Relaxed structures: CsIBr2

In CsIBr2, a fraction x of the Cs atoms was replaced by Rb. Every composition used one cell of 12 atoms with 3 of these sites, and the atoms and the lattice relaxed.

CsIBr2 (R-3m), relaxed in r2SCAN (VASP):
{"group": "R-3m", "cell": {"a": 6.584, "c": 13.023}, "sites": [["Br", "6c", 0, 0, 0.2915], ["Cs", "3a", 0, 0, 0], ["I", "3b", 0, 0, 0.5]]}

CsIBr2 (R-3m), relaxed in PBEsol (GPAW):
{"group": "R-3m", "cell": {"a": 6.431, "c": 12.924}, "sites": [["Br", "6c", 0, 0, 0.2908], ["Cs", "3a", 0, 0, 0], ["I", "3b", 0, 0, 0.5]]}

Cs2RbI3Br6 (C2/m), relaxed in PBEsol (GPAW):
{"group": "C2/m", "cell": {"a": 17.607, "b": 6.383, "c": 8.523, "beta": 108.25}, "sites": [["Br", "4i", 0.0266, 0.5, 0.2302], ["Br", "4i", 0.1368, 0, 0.4195], ["Br", "4i", 0.1921, 0, 0.9007], ["Cs", "4i", 0.166, 0.5, 0.6643], ["I", "2c", 0, 0, 0.5], ["I", "4i", 0.1675, 0.5, 0.166], ["Rb", "2a", 0, 0, 0]]}

Cs2RbI3Br6 (C2/m), relaxed in HSE06 (VASP):
{"group": "C2/m", "cell": {"a": 17.848, "b": 6.67, "c": 8.803, "beta": 107.23}, "sites": [["Br", "4i", 0.0295, 0.5, 0.2296], ["Br", "4i", 0.1342, 0, 0.4196], ["Br", "4i", 0.1938, 0, 0.8994], ["Cs", "4i", 0.1661, 0.5, 0.6652], ["I", "2c", 0, 0, 0.5], ["I", "4i", 0.1678, 0.5, 0.1659], ["Rb", "2a", 0, 0, 0]]}

CsRb2I3Br6 (C2/m), relaxed in PBEsol (GPAW):
{"group": "C2/m", "cell": {"a": 17.628, "b": 6.322, "c": 8.465, "beta": 108.59}, "sites": [["Br", "4i", 0.0283, 0, 0.7444], ["Br", "4i", 0.1418, 0.5, 0.94], ["Br", "4i", 0.1959, 0.5, 0.4067], ["Cs", "2d", 0, 0.5, 0.5], ["I", "2b", 0, 0.5, 0], ["I", "4i", 0.1658, 0, 0.6672], ["Rb", "4i", 0.1675, 0, 0.1691]]}

RbIBr2 (C2/m), relaxed in r2SCAN (VASP):
{"group": "C2/m", "cell": {"a": 9.372, "b": 6.401, "c": 5.676, "beta": 116.15}, "sites": [["Br", "4i", 0.2101, 0.5, 0.2899], ["I", "2d", 0, 0.5, 0.5], ["Rb", "2a", 0, 0, 0]]}

RbIBr2 (C2/m), relaxed in PBEsol (GPAW):
{"group": "C2/m", "cell": {"a": 9.373, "b": 6.257, "c": 5.629, "beta": 117.49}, "sites": [["Br", "4i", 0.2086, 0.5, 0.2916], ["I", "2d", 0, 0.5, 0.5], ["Rb", "2a", 0, 0, 0]]}
